Relaxed structures: MnFe3N

In MnFe3N, every Fe atom was replaced by Al, Ni or Cu. Each began in the structure of MnFe3N, and the atoms and the lattice relaxed within its symmetry.

MnFe3N (P4/mmm), spin-polarized, relaxed in PBEsol (VASP):
{"group": "P4/mmm", "cell": {"a": 3.746, "c": 3.66}, "sites": [["Fe", "1a", 0, 0, 0], ["Fe", "2e", 0, 0.5, 0.5], ["Mn", "1c", 0.5, 0.5, 0], ["N", "1d", 0.5, 0.5, 0.5]]}
